Computed properties of Tl3SiF7 (P4/mbm)

Tl3SiF7 was modelled from Tl3GeF7 (P4/mbm) by replacing Ge by Si.

How was it computed?
Structure relaxed by r2SCAN in the program VASP. Also run on that structure: the hybrid HSE06@PBE (GPAW). Relaxed separately: PBEsol (VASP).

Computing times, on virtual CPUs of a shared server
Method | k-points | One run
r2SCAN (VASP) | 3×3×3 | not given
r2SCAN (GPAW) | 3×3×3 | 15 min on 8 CPUs
PBEsol (VASP) | 3×3×3 | not given
SCAN (VASP) | 3×3×3 | not given
HSE06@PBE (GPAW) | 2×2×2 | 3.3 min on 6 CPUs
One run is the wall time to compute the 22-atom cell from scratch, at fixed geometry with those k-points, plus any analysis of its bands, orbitals and charges, which differs between methods.

A machine-learned potential finds that this structure, once disturbed, distorts and gains at least 8 meV per atom. Spin-orbit coupling is left out of the properties listed below, though the crystal holds Tl.

Where are the atoms?
The crystal is tetragonal (P4/mbm). Its primitive cell in POSCAR format:
Tl3SiF7
1.0
-7.8395 0 0
0 -7.8395 0
0 0 5.8748
F Si Tl
14 2 6
Direct
0.108 0.608 0.2054
0.892 0.392 0.7946
0.892 0.392 0.2054
0.608 0.892 0.2054
0.608 0.892 0.7946
0.108 0.608 0.7946
0.392 0.108 0.7946
0.392 0.108 0.2054
0.6533 0.1533 0
0.3467 0.8467 0
0.1533 0.3467 0
0.8467 0.6533 0
0 0 0.5
0.5 0.5 0.5
0.5 0 0
0 0.5 0
0.6968 0.1968 0.5
0.3032 0.8032 0.5
0.1968 0.3032 0.5
0.8032 0.6968 0.5
0 0 0
0.5 0.5 0

What does the calculation predict?
Method | Band gap (eV) | Formation energy (eV/atom) | Volume per atom (Å³) | Harmonic-mean electron mass (m_e)
r2SCAN | 3.94 | −2.684 | 16.41 | 0.471
HSE06@PBE | 4.67 | n/a | n/a | n/a
PBEsol | 3.45 | −2.452 | 16.33 | 0.463

In r2SCAN the gap is direct; the valence edge is mainly F p and Tl s; the conduction edge is mainly Tl p.

What is known of its stability?
At 0 K, the machine-learned potential PET-MAD-S 1.6 finds it unstable, with imaginary vibration at the zone centre (down to 105i cm⁻¹).